Relaxed structures: FeGe2

In FeGe2, one Ge atom in 16 was replaced by Mo, Ru or Pd. All runs used one cell of 24 atoms, in which the atoms and the lattice relaxed.

Mo substituting for Ge in FeGe2 (I4/mcm), 1 in 16, spin-polarized, relaxed in r2SCAN:
{"group": "Imm2", "cell": {"a": 8.508, "b": 9.802, "c": 8.282}, "sites": [["Fe", "8e", 0.2369, 0.1279, 0.7544], ["Fe", "8e", 0.2475, 0.3765, 0.7439], ["Ge", "2a", 0, 0, 0.1555], ["Ge", "2a", 0, 0, 0.8527], ["Ge", "2b", 0, 0.5, 0.8514], ["Ge", "4c", 0.153, 0.5, 0.4896], ["Ge", "4c", 0.161, 0, 0.5019], ["Ge", "4d", 0, 0.2539, 0.648], ["Ge", "4d", 0, 0.2563, 0.3353], ["Ge", "8e", 0.1523, 0.2663, 0.006], ["Mo", "2b", 0, 0.5, 0.1738]]}

Mo substituting for Ge in FeGe2 (I4/mcm), 1 in 16, spin-polarized, relaxed in PBEsol:
{"group": "Imm2", "cell": {"a": 8.274, "b": 9.787, "c": 8.114}, "sites": [["Fe", "8e", 0.24, 0.131, 0.7545], ["Fe", "8e", 0.2491, 0.378, 0.7453], ["Ge", "2a", 0, 0, 0.1545], ["Ge", "2a", 0, 0, 0.8455], ["Ge", "2b", 0, 0.5, 0.847], ["Ge", "4c", 0.1572, 0.5, 0.4891], ["Ge", "4c", 0.1637, 0, 0.5052], ["Ge", "4d", 0, 0.2534, 0.3363], ["Ge", "4d", 0, 0.2536, 0.6518], ["Ge", "8e", 0.156, 0.261, 0.004], ["Mo", "2b", 0, 0.5, 0.173]]}

Ru substituting for Ge in FeGe2 (I4/mcm), 1 in 16, spin-polarized, relaxed in r2SCAN:
{"group": "Imm2", "cell": {"a": 8.476, "b": 9.752, "c": 8.352}, "sites": [["Fe", "8e", 0.2401, 0.1257, 0.7555], ["Fe", "8e", 0.2498, 0.1244, 0.2469], ["Ge", "2a", 0, 0, 0.1559], ["Ge", "2a", 0, 0, 0.855], ["Ge", "2b", 0, 0.5, 0.842], ["Ge", "4c", 0.1531, 0.5, 0.4965], ["Ge", "4c", 0.1577, 0, 0.5009], ["Ge", "4d", 0, 0.254, 0.6496], ["Ge", "4d", 0, 0.2626, 0.3346], ["Ge", "8e", 0.1532, 0.2664, 0.007], ["Ru", "2b", 0, 0.5, 0.1465]]}

Ru substituting for Ge in FeGe2 (I4/mcm), 1 in 16, spin-polarized, relaxed in PBEsol:
{"group": "Imm2", "cell": {"a": 8.318, "b": 9.683, "c": 8.145}, "sites": [["Fe", "8e", 0.2366, 0.1288, 0.7544], ["Fe", "8e", 0.2494, 0.3762, 0.7472], ["Ge", "2a", 0, 0, 0.1586], ["Ge", "2a", 0, 0, 0.8501], ["Ge", "2b", 0, 0.5, 0.8478], ["Ge", "4c", 0.1578, 0.5, 0.4922], ["Ge", "4c", 0.1633, 0, 0.5031], ["Ge", "4d", 0, 0.2535, 0.6511], ["Ge", "4d", 0, 0.2624, 0.3325], ["Ge", "8e", 0.1553, 0.2622, 0.0053], ["Ru", "2b", 0, 0.5, 0.1578]]}

Ru substituting for Ge in FeGe2 (I4/mcm), 1 in 16, spin-polarized, relaxed in HSE06:
{"group": "Imm2", "cell": {"a": 8.576, "b": 9.802, "c": 8.49}, "sites": [["Fe", "8e", 0.2419, 0.125, 0.7569], ["Fe", "8e", 0.2484, 0.1247, 0.2459], ["Ge", "2a", 0, 0, 0.1561], ["Ge", "2a", 0, 0, 0.8577], ["Ge", "2b", 0, 0.5, 0.8391], ["Ge", "4c", 0.1527, 0.5, 0.4985], ["Ge", "4c", 0.1566, 0, 0.5022], ["Ge", "4d", 0, 0.2527, 0.6492], ["Ge", "4d", 0, 0.2651, 0.3351], ["Ge", "8e", 0.1539, 0.2706, 0.0068], ["Ru", "2b", 0, 0.5, 0.1384]]}

Pd substituting for Ge in FeGe2 (I4/mcm), 1 in 16, spin-polarized, relaxed in r2SCAN:
{"group": "Imm2", "cell": {"a": 8.491, "b": 9.759, "c": 8.342}, "sites": [["Fe", "8e", 0.2369, 0.128, 0.7553], ["Fe", "8e", 0.2499, 0.3756, 0.7484], ["Ge", "2a", 0, 0, 0.1576], ["Ge", "2a", 0, 0, 0.854], ["Ge", "2b", 0, 0.5, 0.8346], ["Ge", "4c", 0.1553, 0.5, 0.4937], ["Ge", "4c", 0.1569, 0, 0.502], ["Ge", "4d", 0, 0.2513, 0.6497], ["Ge", "4d", 0, 0.2625, 0.3371], ["Ge", "8e", 0.1521, 0.2637, 0.0065], ["Pd", "2b", 0, 0.5, 0.1482]]}

Pd substituting for Ge in FeGe2 (I4/mcm), 1 in 16, spin-polarized, relaxed in PBEsol:
{"group": "Imm2", "cell": {"a": 8.329, "b": 9.69, "c": 8.189}, "sites": [["Fe", "8e", 0.2369, 0.1288, 0.7543], ["Fe", "8e", 0.2495, 0.3756, 0.749], ["Ge", "2a", 0, 0, 0.1599], ["Ge", "2a", 0, 0, 0.8503], ["Ge", "2b", 0, 0.5, 0.8369], ["Ge", "4c", 0.1587, 0.5, 0.4936], ["Ge", "4c", 0.1609, 0, 0.5033], ["Ge", "4d", 0, 0.2506, 0.6517], ["Ge", "4d", 0, 0.2606, 0.3354], ["Ge", "8e", 0.1546, 0.259, 0.0045], ["Pd", "2b", 0, 0.5, 0.1534]]}

Pd substituting for Ge in FeGe2 (I4/mcm), 1 in 16, spin-polarized, relaxed in HSE06 (doubtful):
{"group": "Imm2", "cell": {"a": 8.56, "b": 9.913, "c": 8.548}, "sites": [["Fe", "8e", 0.2426, 0.1273, 0.7573], ["Fe", "8e", 0.2476, 0.1243, 0.2486], ["Ge", "2a", 0, 0, 0.1542], ["Ge", "2a", 0, 0, 0.8539], ["Ge", "2b", 0, 0.5, 0.8248], ["Ge", "4c", 0.1529, 0.5, 0.4987], ["Ge", "4c", 0.159, 0, 0.5017], ["Ge", "4d", 0, 0.2497, 0.6501], ["Ge", "4d", 0, 0.2585, 0.3432], ["Ge", "8e", 0.1517, 0.2642, 0.007], ["Pd", "2b", 0, 0.5, 0.1284]]}
